Relaxed structures: In2Ga2Se3Te

In In2Ga2Se3Te, one Se atom in 12 (site 3 of 3) was replaced by Cl, As or I. All runs used one cell of 32 atoms, in which the atoms and the lattice relaxed.

In2Ga2Se3Te (P3m1), relaxed in PBE+D3(BJ) (GPAW):
{"group": "P3m1", "cell": {"a": 3.97, "c": 16.427}, "sites": [["Ga", "1a", 0, 0, 0.4096], ["Ga", "1b", "1/3", "2/3", 0.0939], ["In", "1a", 0, 0, 0.5691], ["In", "1b", "1/3", "2/3", 0.9351], ["Se", "1a", 0, 0, 0.1608], ["Se", "1c", "2/3", "1/3", 0.3429], ["Se", "1c", "2/3", "1/3", 0.6496], ["Te", "1a", 0, 0, 0.839]]}

Cl substituting for Se (site 3 of 3) in In2Ga2Se3Te (P3m1), 1 in 12, relaxed in PBE+D3(BJ) (GPAW):
{"group": "P3m1", "cell": {"a": 7.957, "c": 16.396}, "sites": [["Cl", "1a", 0, 0, 0.3635], ["Ga", "1b", "1/3", "2/3", 0.9055], ["Ga", "1c", "2/3", "1/3", 0.59], ["Ga", "3d", 0.1669, 0.3338, 0.5947], ["Ga", "3d", 0.333, 0.1665, 0.9042], ["In", "1b", "1/3", "2/3", 0.0654], ["In", "1c", "2/3", "1/3", 0.4298], ["In", "3d", 0.1786, 0.3572, 0.4339], ["In", "3d", 0.332, 0.166, 0.0635], ["Se", "1a", 0, 0, 0.6571], ["Se", "1c", "2/3", "1/3", 0.8375], ["Se", "3d", 0.1671, 0.3343, 0.8373], ["Se", "3d", 0.501, 0.0019, 0.3457], ["Se", "3d", 0.5018, 0.0035, 0.6576], ["Te", "1c", "2/3", "1/3", 0.1587], ["Te", "3d", 0.1658, 0.3317, 0.1606]]}

As substituting for Se (site 3 of 3) in In2Ga2Se3Te (P3m1), 1 in 12, relaxed in PBE+D3(BJ) (GPAW):
{"group": "P3m1", "cell": {"a": 7.959, "c": 16.153}, "sites": [["As", "1a", 0, 0, 0.3376], ["Ga", "1b", "1/3", "2/3", 0.9061], ["Ga", "1c", "2/3", "1/3", 0.5903], ["Ga", "3d", 0.1664, 0.3328, 0.5885], ["Ga", "3d", 0.333, 0.1665, 0.9066], ["In", "1b", "1/3", "2/3", 0.0679], ["In", "1c", "2/3", "1/3", 0.4278], ["In", "3d", 0.1576, 0.3152, 0.4258], ["In", "3d", 0.3332, 0.1666, 0.0684], ["Se", "1a", 0, 0, 0.6577], ["Se", "1c", "2/3", "1/3", 0.8393], ["Se", "3d", 0.0002, 0.5001, 0.657], ["Se", "3d", 0.0027, 0.5013, 0.3509], ["Se", "3d", 0.1665, 0.333, 0.839], ["Te", "1c", "2/3", "1/3", 0.1659], ["Te", "3d", 0.1667, 0.3333, 0.1663]]}

I substituting for Se (site 3 of 3) in In2Ga2Se3Te (P3m1), 1 in 12, relaxed in PBE+D3(BJ) (GPAW):
{"group": "P3m1", "cell": {"a": 7.988, "c": 16.528}, "sites": [["Ga", "1b", "1/3", "2/3", 0.9024], ["Ga", "1c", "2/3", "1/3", 0.5918], ["Ga", "3d", 0.1674, 0.3348, 0.5976], ["Ga", "3d", 0.3343, 0.1672, 0.904], ["I", "1a", 0, 0, 0.3428], ["In", "1b", "1/3", "2/3", 0.0601], ["In", "1c", "2/3", "1/3", 0.4326], ["In", "3d", 0.1812, 0.3624, 0.4381], ["In", "3d", 0.3347, 0.1673, 0.0624], ["Se", "1a", 0, 0, 0.6586], ["Se", "1c", "2/3", "1/3", 0.8375], ["Se", "3d", 0.1664, 0.3328, 0.8377], ["Se", "3d", 0.5014, 0.0028, 0.3497], ["Se", "3d", 0.5025, 0.005, 0.6593], ["Te", "1c", "2/3", "1/3", 0.1588], ["Te", "3d", 0.1679, 0.3358, 0.1563]]}
